Relaxed structures: Sb2OTe2

Biaxial strain was applied to a sheet of Sb2OTe2 in its plane. Positive strain is tensile. Only the atoms relaxed in the strained cells.

A sheet of Sb2OTe2, relaxed in PBE (VASP):
10
Lattice="4.3027 0 0 0 11.3595 0 0 0 17.3335" pbc="T T F"
Te 0 1.747 6.59
Sb 2.151 3.878 7.132
Te 0 6.202 7.434
Sb 2.151 9.308 8.204
O 0 9.87 8.471
O 2.151 11.236 8.863
Sb 0 0.438 9.13
Te 2.151 3.545 9.9
Sb 0 5.869 10.201
Te 2.151 8 10.743

A sheet of Sb2OTe2, -1.5% biaxial strain in its plane, relaxed in PBE (VASP):
10
Lattice="4.238 0 0 0 11.1902 0 0 0 17.3335" pbc="T T F"
Te 0 1.689 6.534
Sb 2.119 3.821 7.106
Te 0 6.151 7.463
Sb 2.119 9.133 8.218
O 0 9.708 8.499
O 2.119 11.084 8.835
Sb 0 0.468 9.116
Te 2.119 3.45 9.87
Sb 0 5.781 10.228
Te 2.119 7.912 10.8

A sheet of Sb2OTe2, -0.75% biaxial strain in its plane, relaxed in PBE (VASP):
10
Lattice="4.2703 0 0 0 11.2754 0 0 0 17.3335" pbc="T T F"
Te 0 1.719 6.561
Sb 2.135 3.85 7.119
Te 0 6.178 7.449
Sb 2.135 9.221 8.211
O 0 9.79 8.484
O 2.135 11.16 8.849
Sb 0 0.453 9.122
Te 2.135 3.496 9.884
Sb 0 5.824 10.215
Te 2.135 7.956 10.772

A sheet of Sb2OTe2, +0.75% biaxial strain in its plane, relaxed in PBE (VASP):
10
Lattice="4.3348 0 0 0 11.4458 0 0 0 17.3335" pbc="T T F"
Te 0 1.775 6.622
Sb 2.167 3.905 7.146
Te 0 6.223 7.417
Sb 2.167 9.398 8.195
O 0 9.953 8.455
O 2.167 11.314 8.878
Sb 0 0.422 9.139
Te 2.167 3.598 9.916
Sb 0 5.916 10.187
Te 2.167 8.046 10.711

A sheet of Sb2OTe2, +1.5% biaxial strain in its plane, relaxed in PBE (VASP):
10
Lattice="4.3671 0 0 0 11.531 0 0 0 17.3335" pbc="T T F"
Te 0 1.801 6.656
Sb 2.184 3.93 7.162
Te 0 6.242 7.399
Sb 2.184 9.488 8.185
O 0 10.035 8.44
O 2.184 11.39 8.894
Sb 0 0.406 9.149
Te 2.184 3.652 9.934
Sb 0 5.964 10.171
Te 2.184 8.093 10.678
